Relaxed structures: C

In pure C, one C atom in 54 was replaced by N or P. All runs used one cell of 54 atoms, in which the atoms and the lattice relaxed.

P substituting for C in C (Fd-3m), 1 in 54, relaxed in PBE (VASP):
{"group": "F-43m", "cell": {"a": 10.82}, "sites": [["C", "4c", 0.25, 0.25, 0.25], ["C", "16e", 0.0832, 0.0832, 0.5832], ["C", "16e", 0.091, 0.091, 0.909], ["C", "16e", 0.1665, 0.1665, 0.6665], ["C", "16e", 0.1666, 0.1666, 0.3334], ["C", "24f", 0, 0, 0.3337], ["C", "24g", 0.0832, 0.25, 0.75], ["C", "48h", 0.0004, 0.1687, 0.8313], ["C", "48h", 0.0832, 0.0832, 0.2506], ["P", "4a", 0, 0, 0]]}
